Crystal record: HgGe3C2 (P3m1)

HgGe3C2 was modelled from SnGe3C2 (P3m1; itself made from Ge by substitution) by replacing Sn by Pb, then replacing Pb by Hg.

We optimised the atoms and lattice with plane-wave r2SCAN in VASP, keeping the symmetry. We then ran the hybrid HSE06 (VASP) on the result. For comparison we relaxed it with PBEsol (VASP) and the machine-learned potential PET-MAD-S 1.6.

Computing times, on virtual CPUs of a shared AMD EPYC server
Method | k-points | One run
r2SCAN (VASP) | 11×11×4 | not given
r2SCAN (GPAW) | 11×11×4 | 2.7 min on 2 CPUs
PBEsol (VASP) | 11×11×4 | not given
SCAN (VASP) | 11×11×4 | not given
HSE06 (VASP) | 10×10×4 | not given
PET-MAD-S 1.6 | n/a | under 1 s on 1 CPU
One run is the wall time to compute the 6-atom cell from scratch, at fixed geometry with those k-points, plus any analysis of its bands, orbitals and charges, which differs between methods. HSE06 (VASP) takes its exact exchange from every second k-point along each axis.

The formation energy's elemental references include diamond-cubic C. HSE06 tends to make a metal's bands too wide and its moments too large, so a GGA is often nearer to measurement. The density of states is a broadened average over interpolated bands, and can be 20% or more from the value at the Fermi level itself.

The crystal is trigonal, P3m1 (No. 156), with a = 3.506 Å, c = 9.483 Å. Its sites are C 1a (0, 0, 0.235), 1b (1/3, 2/3, 0.700); Ge 1a (0, 0, 0.030), 1c (2/3, 1/3, 0.309), 1b (1/3, 2/3, 0.894); Hg 1c (2/3, 1/3, 0.581).

At 0 K, PET-MAD-S 1.6 finds no imaginary vibration in a supercell of 24 atoms. In r2SCAN it is unstable against its elements.

Method | Formation energy (eV/atom) | Volume per atom (Å³) | Bulk modulus (GPa) | Density of states at E_F (states/eV per atom)
r2SCAN | 0.965 | 16.83 | n/a | 0.27
HSE06 | n/a | n/a | n/a | 0.20
PBEsol | 0.941 | 16.49 | n/a | 0.29
PET-MAD-S 1.6 | 0.962 | 16.86 | 101 | n/a

It has no band gap in r2SCAN, and the states at the Fermi level are mainly C p and Ge p. It has none in HSE06 either.